Tetragonal YHfCu from first principles

YHfCu was derived from YScCu (P4/nmm) by replacing Sc by Hf.

How was it computed?
We optimised the atoms and lattice with plane-wave r2SCAN in our DFT code, keeping the symmetry. For comparison we relaxed it with PBEsol (our DFT code) and the machine-learned potential MACE-MPA-0.

Computing times, on virtual CPUs of a shared AMD EPYC server
Method | k-points | One run
r2SCAN (our DFT code) | 8×8×6 | 68 s on 1 CPU
r2SCAN (VASP) | 8×8×6 | not given
PBEsol (our DFT code) | 8×8×6 | 45 s on 1 CPU
rMS-RPBEl (VASP) | 8×8×6 | not given
r2SCAN+D3(BJ) (our DFT code) | 8×8×6 | 46 s on 1 CPU
HSE06 (our DFT code) | 8×8×6 | 58 s on 8 CPUs
MACE-MPA-0 | n/a | under 1 s on 1 CPU
One run is the wall time to compute the 6-atom cell from scratch, at fixed geometry with those k-points, plus any analysis of its bands, orbitals and charges, which differs between methods.

Where are the atoms?
The crystal is tetragonal, P4/nmm (No. 129, origin choice 1), with a = 4.476 Å, c = 6.648 Å. Its sites are Hf 2a (0, 0, 0); Cu 2c (0, 1/2, 0.218); Y 2c (1/2, 0, 0.375).

What does the calculation predict?
Formation energy (eV/atom): r2SCAN gives −0.114, PBEsol gives −0.094, MACE-MPA-0 gives −0.097
Volume per atom (Å³): r2SCAN gives 22.20, PBEsol gives 21.46, MACE-MPA-0 gives 22.41
Bulk modulus (GPa): PBEsol gives 84, MACE-MPA-0 gives 74
Shear modulus (GPa): PBEsol gives 35, MACE-MPA-0 gives 31
Debye temperature from elasticity (K): PBEsol gives 242, MACE-MPA-0 gives 232
Highest TO phonon at Γ (cm⁻¹): PBEsol gives 192, MACE-MPA-0 gives 192

It has no band gap in r2SCAN. It has none in HSE06 either.

What is known of its stability?
At 0 K, PBEsol finds no imaginary vibration at the zone centre.